Relaxed structures: TaCo3

Films of TaCo3 with (111) faces were cut to different thicknesses. Each has the bulk's composition, and bare surfaces. The in-plane lattice was held at the bulk's, and all atoms relaxed.

The (111) surface of TaCo3 (Pm-3m), 4.1 Å film, relaxed in PBEsol (GPAW):
8
Lattice="5.0867 0 0 -2.5434 4.4052 0 0 0 15.0712" pbc="T T F"
Co 0 1.486 6.567
Ta 2.543 1.468 6.555
Co -1.257 3.662 6.567
Co 1.257 3.662 6.567
Co 1.287 0.743 8.504
Co 3.8 0.743 8.504
Ta 0 2.937 8.516
Co 2.543 2.92 8.504

The (111) surface of TaCo3 (Pm-3m), 6.2 Å film, relaxed in PBEsol (GPAW):
12
Lattice="5.0867 0 0 -2.5434 4.4052 0 0 0 17.1423" pbc="T T F"
Ta 2.543 1.468 6.537
Co 0 1.461 6.556
Co -1.278 3.674 6.556
Co 1.278 3.674 6.556
Co 1.272 0.734 8.571
Co 3.815 0.734 8.571
Ta 0 2.937 8.571
Co 2.543 2.937 8.571
Ta 0 0 10.605
Co 2.543 0.007 10.586
Co 1.278 2.199 10.586
Co 3.809 2.199 10.586

The (111) surface of TaCo3 (Pm-3m), 8.3 Å film, relaxed in PBEsol (GPAW):
16
Lattice="5.0867 0 0 -2.5434 4.4052 0 0 0 19.2135" pbc="T T F"
Ta 2.543 1.468 6.547
Co 0 1.448 6.554
Co -1.289 3.681 6.554
Co 1.289 3.681 6.554
Ta 0 2.937 8.533
Co 1.288 0.744 8.57
Co 3.799 0.744 8.57
Co 2.543 2.918 8.57
Co 2.543 0.019 10.643
Co 1.288 2.193 10.643
Co 3.799 2.193 10.643
Ta 0 0 10.68
Co 0 1.488 12.659
Ta 2.543 1.468 12.666
Co -1.254 3.661 12.659
Co 1.254 3.661 12.659

The (111) surface of TaCo3 (Pm-3m), 10.4 Å film, relaxed in PBEsol (GPAW):
20
Lattice="5.0867 0 0 -2.5434 4.4052 0 0 0 21.2847" pbc="T T F"
Ta 2.543 1.468 6.54
Co 0 1.45 6.551
Co -1.288 3.68 6.551
Co 1.288 3.68 6.551
Ta 0 2.937 8.539
Co 1.29 0.745 8.568
Co 3.796 0.745 8.568
Co 2.543 2.915 8.568
Ta 0 0 10.642
Co 2.543 0 10.642
Co -1.272 2.203 10.642
Co 1.272 2.203 10.642
Co 0 1.49 12.716
Ta 2.543 1.468 12.746
Co -1.253 3.66 12.716
Co 1.253 3.66 12.716
Co 1.256 0.725 14.733
Co 3.831 0.725 14.733
Ta 0 2.937 14.745
Co 2.543 2.955 14.733
